Relaxed structures: YTaBr7Cl

Biaxial strain was applied to YTaBr7Cl in the (100) plane. Positive strain is tensile. Indices refer to the conventional cell of the ordered crystal (P1). The atoms and the rest of the lattice relaxed, so that the only stress is the imposed one.

YTaBr7Cl (P1), +1.2% biaxial strain in the (100) plane, relaxed in PBE+D3(BJ) (GPAW):
10
Lattice="0.0692 -1.7143 6.2514 7.8734 0.0013 -0.0021 -0.0112 6.6263 -0.0594" pbc="T T T"
Y 5.286 3.336 -0.01
Br 6.959 4.81 1.354
Cl 3.049 4.262 1.524
Br 1.118 1.288 1.729
Br 4.712 1.234 1.779
Ta 2.735 2.463 3.087
Br 1.133 3.694 4.411
Br 4.714 3.673 4.418
Br 2.969 0.536 4.728
Br 6.947 0.128 4.804

YTaBr7Cl (P1), +2.4% biaxial strain in the (100) plane, relaxed in PBE+D3(BJ) (GPAW):
10
Lattice="0.0693 -1.7755 6.2184 7.9667 0.0013 -0.0031 -0.0112 6.705 -0.1045" pbc="T T T"
Y 5.349 3.373 -0.035
Br 7.022 4.845 1.33
Cl 3.094 4.282 1.501
Br 1.149 1.308 1.685
Br 4.751 1.253 1.729
Ta 2.771 2.472 3.047
Br 1.17 3.698 4.38
Br 4.753 3.671 4.391
Br 7.018 0.11 4.749
Br 3.013 0.528 4.666

YTaBr7Cl (P1), +2.4% biaxial strain in the (100) plane, other dimensions held, relaxed in PBE+D3(BJ) (GPAW):
10
Lattice="0.0712 -1.6829 6.2882 7.9667 0.0013 -0.0007 -0.0113 6.7047 -0.0056" pbc="T T T"
Y 5.347 3.372 0.016
Br 7.005 4.873 1.371
Cl 3.1 4.301 1.555
Br 1.158 1.326 1.791
Br 4.757 1.284 1.826
Ta 2.778 2.518 3.132
Br 1.173 3.771 4.437
Br 4.756 3.732 4.468
Br 3.016 0.604 4.789
Br 7.006 0.174 4.88
